Relaxed structures: In2GaP3

In In2GaP3, every P atom was replaced by N, As or Sb. Each began in the structure of In2GaP3, and the atoms and the lattice relaxed within its symmetry.

In2GaP3 (P3m1), relaxed in HSE06 (VASP):
{"group": "P3m1", "cell": {"a": 4.067, "c": 19.997}, "sites": [["Ga", "1a", 0, 0, 0.0035], ["Ga", "1c", "2/3", "1/3", 0.3307], ["In", "1a", 0, 0, 0.4941], ["In", "1b", "1/3", "2/3", 0.167], ["In", "1b", "1/3", "2/3", 0.6669], ["In", "1c", "2/3", "1/3", 0.8398], ["P", "1a", 0, 0, 0.1216], ["P", "1a", 0, 0, 0.6213], ["P", "1b", "1/3", "2/3", 0.2948], ["P", "1b", "1/3", "2/3", 0.7941], ["P", "1c", "2/3", "1/3", 0.4488], ["P", "1c", "2/3", "1/3", 0.9676]]}

In2GaN3 (P3m1), relaxed in r2SCAN (our DFT code):
{"group": "P3m1", "cell": {"a": 3.415, "c": 16.844}, "sites": [["Ga", "1a", 0, 0, 0.0058], ["Ga", "1c", "2/3", "1/3", 0.3306], ["In", "1a", 0, 0, 0.4917], ["In", "1b", "1/3", "2/3", 0.167], ["In", "1b", "1/3", "2/3", 0.6669], ["In", "1c", "2/3", "1/3", 0.8422], ["N", "1a", 0, 0, 0.1199], ["N", "1a", 0, 0, 0.6192], ["N", "1b", "1/3", "2/3", 0.2961], ["N", "1b", "1/3", "2/3", 0.7944], ["N", "1c", "2/3", "1/3", 0.4447], ["N", "1c", "2/3", "1/3", 0.9714]]}

In2GaN3 (P3m1), relaxed in PBEsol (our DFT code):
{"group": "P3m1", "cell": {"a": 3.409, "c": 16.816}, "sites": [["Ga", "1a", 0, 0, 0.0056], ["Ga", "1c", "2/3", "1/3", 0.3304], ["In", "1a", 0, 0, 0.4919], ["In", "1b", "1/3", "2/3", 0.1671], ["In", "1b", "1/3", "2/3", 0.667], ["In", "1c", "2/3", "1/3", 0.8422], ["N", "1a", 0, 0, 0.12], ["N", "1a", 0, 0, 0.6193], ["N", "1b", "1/3", "2/3", 0.2961], ["N", "1b", "1/3", "2/3", 0.7944], ["N", "1c", "2/3", "1/3", 0.4449], ["N", "1c", "2/3", "1/3", 0.9713]]}

In2GaN3 (P3m1), relaxed in LDA (VASP):
{"group": "P3m1", "cell": {"a": 3.381, "c": 16.684}, "sites": [["Ga", "1a", 0, 0, 0.0056], ["Ga", "1c", "2/3", "1/3", 0.3304], ["In", "1a", 0, 0, 0.4919], ["In", "1b", "1/3", "2/3", 0.1672], ["In", "1b", "1/3", "2/3", 0.667], ["In", "1c", "2/3", "1/3", 0.8423], ["N", "1a", 0, 0, 0.1199], ["N", "1a", 0, 0, 0.6192], ["N", "1b", "1/3", "2/3", 0.2962], ["N", "1b", "1/3", "2/3", 0.7944], ["N", "1c", "2/3", "1/3", 0.4447], ["N", "1c", "2/3", "1/3", 0.9714]]}

In2GaN3 (P3m1), relaxed in HSE06 (VASP):
{"group": "P3m1", "cell": {"a": 3.412, "c": 16.803}, "sites": [["Ga", "1a", 0, 0, 0.0058], ["Ga", "1c", "2/3", "1/3", 0.3308], ["In", "1a", 0, 0, 0.4918], ["In", "1b", "1/3", "2/3", 0.1669], ["In", "1b", "1/3", "2/3", 0.6667], ["In", "1c", "2/3", "1/3", 0.8418], ["N", "1a", 0, 0, 0.1202], ["N", "1a", 0, 0, 0.6194], ["N", "1b", "1/3", "2/3", 0.2959], ["N", "1b", "1/3", "2/3", 0.7944], ["N", "1c", "2/3", "1/3", 0.4453], ["N", "1c", "2/3", "1/3", 0.9709]]}

In2GaAs3 (P3m1), relaxed in HSE06 (VASP):
{"group": "P3m1", "cell": {"a": 4.216, "c": 20.73}, "sites": [["As", "1a", 0, 0, 0.1218], ["As", "1a", 0, 0, 0.6216], ["As", "1b", "1/3", "2/3", 0.2945], ["As", "1b", "1/3", "2/3", 0.7939], ["As", "1c", "2/3", "1/3", 0.4495], ["As", "1c", "2/3", "1/3", 0.9669], ["Ga", "1a", 0, 0, 0.0033], ["Ga", "1c", "2/3", "1/3", 0.331], ["In", "1a", 0, 0, 0.4946], ["In", "1b", "1/3", "2/3", 0.1669], ["In", "1b", "1/3", "2/3", 0.6669], ["In", "1c", "2/3", "1/3", 0.8392]]}

In2GaSb3 (P3m1), relaxed in HSE06 (VASP):
{"group": "P3m1", "cell": {"a": 4.535, "c": 22.195}, "sites": [["Ga", "1a", 0, 0, 0.0027], ["Ga", "1c", "2/3", "1/3", 0.3311], ["In", "1a", 0, 0, 0.495], ["In", "1b", "1/3", "2/3", 0.1668], ["In", "1b", "1/3", "2/3", 0.6666], ["In", "1c", "2/3", "1/3", 0.8383], ["Sb", "1a", 0, 0, 0.1223], ["Sb", "1a", 0, 0, 0.6221], ["Sb", "1b", "1/3", "2/3", 0.2945], ["Sb", "1b", "1/3", "2/3", 0.7937], ["Sb", "1c", "2/3", "1/3", 0.4507], ["Sb", "1c", "2/3", "1/3", 0.9661]]}

In2GaAs3 (P3m1), held on the lattice of In2GaP3, relaxed in r2SCAN (our DFT code):
{"group": "P3m1", "cell": {"a": 4.07, "c": 20.003}, "sites": [["As", "1a", 0, 0, 0.1212], ["As", "1a", 0, 0, 0.621], ["As", "1b", "1/3", "2/3", 0.2952], ["As", "1b", "1/3", "2/3", 0.7942], ["As", "1c", "2/3", "1/3", 0.448], ["As", "1c", "2/3", "1/3", 0.9684], ["Ga", "1a", 0, 0, 0.0027], ["Ga", "1c", "2/3", "1/3", 0.3295], ["In", "1a", 0, 0, 0.4942], ["In", "1b", "1/3", "2/3", 0.1675], ["In", "1b", "1/3", "2/3", 0.6673], ["In", "1c", "2/3", "1/3", 0.8407]]}

In2GaAs3 (P3m1), held on the lattice of In2GaP3, relaxed in HSE06 (VASP):
{"group": "P3m1", "cell": {"a": 4.067, "c": 19.998}, "sites": [["As", "1a", 0, 0, 0.1214], ["As", "1a", 0, 0, 0.6212], ["As", "1b", "1/3", "2/3", 0.295], ["As", "1b", "1/3", "2/3", 0.7941], ["As", "1c", "2/3", "1/3", 0.4485], ["As", "1c", "2/3", "1/3", 0.968], ["Ga", "1a", 0, 0, 0.0026], ["Ga", "1c", "2/3", "1/3", 0.3297], ["In", "1a", 0, 0, 0.4944], ["In", "1b", "1/3", "2/3", 0.1675], ["In", "1b", "1/3", "2/3", 0.6673], ["In", "1c", "2/3", "1/3", 0.8404]]}
